Crystal record: Ag2AlGaO4 (R-3m)

Ag2AlGaO4 was built from AgGaO2 (R-3m) by making a 1 + 1 superlattice of Ga and Al (0001) planes.

Our DFT code relaxed the cell in HSE06, with our DFT code's soft PAW datasets, plane waves to 420 eV, Gaussian smearing of 0.02 eV. A copy was also relaxed with r2SCAN (our DFT code), the machine-learned potential MACE-MPA-0 and r2SCAN+D3(BJ) (our DFT code).

Computing times, on virtual CPUs of a shared AMD EPYC server
Method | k-points | One run
HSE06 (our DFT code) | 10×10×10 | 29 s on 12 CPUs
HSE06 (VASP) | 5×5×5 | not given
r2SCAN (our DFT code) | 10×10×10 | 56 s on 1 CPU
r2SCAN+D3(BJ) (our DFT code) | 10×10×10 | 38 s on 1 CPU
B3PW91 (VASP) | 5×5×5 | not given
MACE-MPA-0 | n/a | under 1 s on 1 CPU
One run is the wall time to compute the 8-atom cell from scratch, at fixed geometry with those k-points, plus any analysis of its bands, orbitals and charges, which differs between methods. Semilocal runs correct the energies, forces and stresses of HSE06 (VASP) and B3PW91 (VASP) for a coarse k-mesh, and a single run's time leaves them out.

Property | Method and value
Band gap (eV) | HSE06 gives 2.40, r2SCAN gives 1.45, r2SCAN+D3(BJ) gives 1.48
Formation energy (eV/atom) | HSE06 gives −1.645, r2SCAN gives −1.796, MACE-MPA-0 gives −1.727, r2SCAN+D3(BJ) gives −1.818
Volume per atom (Å³) | HSE06 gives 11.53, r2SCAN gives 11.49, MACE-MPA-0 gives 12.02, r2SCAN+D3(BJ) gives 11.36
Mean static permittivity | r2SCAN+D3(BJ) gives 10.3
Bulk modulus (GPa) | MACE-MPA-0 gives 147
Harmonic-mean electron mass (m_e) | HSE06 gives 0.421, r2SCAN gives 0.414, r2SCAN+D3(BJ) gives 0.421
Mean electronic permittivity | r2SCAN+D3(BJ) gives 5.45
Shear modulus (GPa) | MACE-MPA-0 gives 61

In HSE06 the gap is indirect; the conduction edge is mainly Ag d, O s and Ag s.

At 0 K, PBEsol in our DFT code finds no imaginary vibration at the zone centre.

The crystal is trigonal (R-3m). Its primitive cell in extended XYZ format, in Å:
8
Lattice="2.9421 0 0 -1.4711 2.548 0 0 -1.6986 12.3056" pbc="T T T"
O 0 0 2.137
O 1.471 -0.849 8.213
O 0 1.699 4.015
O 1.471 0.849 10.246
Al 1.471 0.849 3.076
Ga 0 0 9.229
Ag 0 0 0.037
Ag 0 1.699 6.116

Al has 6 O at 1.94 Å; Ga has 6 O at 1.98 Å.